Relaxed structures: RuCo4Al5

In RuCo4Al5, every Ru atom was replaced by Mo or W. Each began in the structure of RuCo4Al5, and the atoms and the lattice relaxed within its symmetry.

RuCo4Al5 (P4/mmm), relaxed in PBEsol (our DFT code):
{"group": "P4/mmm", "cell": {"a": 2.861, "c": 14.27}, "sites": [["Al", "1d", 0.5, 0.5, 0.5], ["Al", "2h", 0.5, 0.5, 0.1064], ["Al", "2h", 0.5, 0.5, 0.3033], ["Co", "2g", 0, 0, 0.2069], ["Co", "2g", 0, 0, 0.4022], ["Ru", "1a", 0, 0, 0]]}

RuCo4Al5 (P4/mmm), relaxed in BEEF-vdW (VASP):
{"group": "P4/mmm", "cell": {"a": 2.894, "c": 14.426}, "sites": [["Al", "1d", 0.5, 0.5, 0.5], ["Al", "2h", 0.5, 0.5, 0.1061], ["Al", "2h", 0.5, 0.5, 0.3032], ["Co", "2g", 0, 0, 0.2067], ["Co", "2g", 0, 0, 0.4021], ["Ru", "1a", 0, 0, 0]]}

RuCo4Al5 (P4/mmm), relaxed in r2SCAN+rVV10 (our DFT code):
{"group": "P4/mmm", "cell": {"a": 2.858, "c": 14.253}, "sites": [["Al", "1d", 0.5, 0.5, 0.5], ["Al", "2h", 0.5, 0.5, 0.106], ["Al", "2h", 0.5, 0.5, 0.3032], ["Co", "2g", 0, 0, 0.2069], ["Co", "2g", 0, 0, 0.4023], ["Ru", "1a", 0, 0, 0]]}

RuCo4Al5 (P4/mmm), relaxed in HISS (our DFT code):
{"group": "P4/mmm", "cell": {"a": 2.839, "c": 14.125}, "sites": [["Al", "1d", 0.5, 0.5, 0.5], ["Al", "2h", 0.5, 0.5, 0.1039], ["Al", "2h", 0.5, 0.5, 0.3024], ["Co", "2g", 0, 0, 0.2067], ["Co", "2g", 0, 0, 0.4022], ["Ru", "1a", 0, 0, 0]]}

RuCo4Al5 (P4/mmm), relaxed in HSE06 (our DFT code):
{"group": "P4/mmm", "cell": {"a": 2.854, "c": 14.209}, "sites": [["Al", "1d", 0.5, 0.5, 0.5], ["Al", "2h", 0.5, 0.5, 0.104], ["Al", "2h", 0.5, 0.5, 0.3025], ["Co", "2g", 0, 0, 0.2067], ["Co", "2g", 0, 0, 0.4022], ["Ru", "1a", 0, 0, 0]]}

MoCo4Al5 (P4/mmm), relaxed in HISS (our DFT code):
{"group": "P4/mmm", "cell": {"a": 2.796, "c": 14.905}, "sites": [["Al", "1d", 0.5, 0.5, 0.5], ["Al", "2h", 0.5, 0.5, 0.126], ["Al", "2h", 0.5, 0.5, 0.3124], ["Co", "2g", 0, 0, 0.2183], ["Co", "2g", 0, 0, 0.4064], ["Mo", "1a", 0, 0, 0]]}

MoCo4Al5 (P4/mmm), relaxed in HSE06 (our DFT code):
{"group": "P4/mmm", "cell": {"a": 2.812, "c": 14.996}, "sites": [["Al", "1d", 0.5, 0.5, 0.5], ["Al", "2h", 0.5, 0.5, 0.1259], ["Al", "2h", 0.5, 0.5, 0.3124], ["Co", "2g", 0, 0, 0.218], ["Co", "2g", 0, 0, 0.4063], ["Mo", "1a", 0, 0, 0]]}

WCo4Al5 (P4/mmm), spin-polarized, relaxed in PBEsol (our DFT code):
{"group": "P4/mmm", "cell": {"a": 2.797, "c": 15.35}, "sites": [["Al", "1d", 0.5, 0.5, 0.5], ["Al", "2h", 0.5, 0.5, 0.1281], ["Al", "2h", 0.5, 0.5, 0.3136], ["Co", "2g", 0, 0, 0.2193], ["Co", "2g", 0, 0, 0.407], ["W", "1a", 0, 0, 0]]}

WCo4Al5 (P4/mmm), spin-polarized, relaxed in BEEF-vdW (VASP):
{"group": "P4/mmm", "cell": {"a": 2.832, "c": 15.465}, "sites": [["Al", "1d", 0.5, 0.5, 0.5], ["Al", "2h", 0.5, 0.5, 0.1274], ["Al", "2h", 0.5, 0.5, 0.3128], ["Co", "2g", 0, 0, 0.2186], ["Co", "2g", 0, 0, 0.4067], ["W", "1a", 0, 0, 0]]}

WCo4Al5 (P4/mmm), spin-polarized, relaxed in r2SCAN+rVV10 (our DFT code):
{"group": "P4/mmm", "cell": {"a": 2.798, "c": 15.354}, "sites": [["Al", "1d", 0.5, 0.5, 0.5], ["Al", "2h", 0.5, 0.5, 0.1293], ["Al", "2h", 0.5, 0.5, 0.3133], ["Co", "2g", 0, 0, 0.22], ["Co", "2g", 0, 0, 0.4074], ["W", "1a", 0, 0, 0]]}

WCo4Al5 (P4/mmm), spin-polarized, relaxed in HISS (our DFT code) (doubtful):
{"group": "P4/mmm", "cell": {"a": 2.82, "c": 15.379}, "sites": [["Al", "1d", 0.5, 0.5, 0.5], ["Al", "2h", 0.5, 0.5, 0.1294], ["Al", "2h", 0.5, 0.5, 0.3156], ["Co", "2g", 0, 0, 0.2177], ["Co", "2g", 0, 0, 0.4079], ["W", "1a", 0, 0, 0]]}

WCo4Al5 (P4/mmm), spin-polarized, relaxed in HSE06 (our DFT code) (doubtful):
{"group": "P4/mmm", "cell": {"a": 2.812, "c": 15.445}, "sites": [["Al", "1d", 0.5, 0.5, 0.5], ["Al", "2h", 0.5, 0.5, 0.1291], ["Al", "2h", 0.5, 0.5, 0.3141], ["Co", "2g", 0, 0, 0.2197], ["Co", "2g", 0, 0, 0.4078], ["W", "1a", 0, 0, 0]]}
